IrNiGaBi (Pmn21)

The starting structure is that of NiSi (Pnma), with Si replaced by equal parts of Ga and Bi and half of the Ni replaced by Ir in one ordered arrangement.

VASP relaxed the cell in r2SCAN, with PBE PAW potentials (Ni, Ga_d, Ir, Bi_d), a 450 eV cutoff, Gaussian smearing of 0.1 eV. A copy was also relaxed with the machine-learned potential PET-OMat-S.

Computing times, on virtual CPUs of a shared Intel Xeon server
Method | k-points | One run
r2SCAN (VASP) | 10×7×6 | not given
r2SCAN (GPAW) | 10×7×6 | 4.6 min on 8 CPUs
r2SCAN+rVV10 (VASP) | 10×7×6 | not given
PET-OMat-S | n/a | under 1 s on 1 CPU
One run is the wall time to compute the 8-atom cell from scratch, at fixed geometry with those k-points, plus any analysis of its bands, orbitals and charges, which differs between methods.

The properties listed below are for a state with no moment on Ni. The density of states is a broadened average over interpolated bands, and can be 20% or more from the value at the Fermi level itself.

Method | Formation energy (eV/atom) | Volume per atom (Å³) | Bulk modulus (GPa) | Density of states at E_F (states/eV per atom)
r2SCAN | −0.095 | 17.90 | n/a | 0.49
PET-OMat-S | −0.071 | 18.32 | 121 | n/a

It has no band gap in r2SCAN, and the states at the Fermi level are mainly Ni d and Ir d.

At 0 K, PET-OMat-S finds no imaginary vibration in a supercell of 64 atoms.

The crystal is orthorhombic (Pmn21). Its primitive cell in POSCAR format:
IrNiGaBi
1.0
3.939 0 0
0 5.2822 0
0 0 6.8837
Ni Ga Ir Bi
2 2 2 2
Direct
0 0.2436 0.7613
0.5 0.7564 0.2613
0 0.0025 0.4144
0.5 0.9975 0.9144
0.5 0.2214 0.2407
0 0.7786 0.7407
0.5 0.4834 0.5837
0 0.5166 0.0837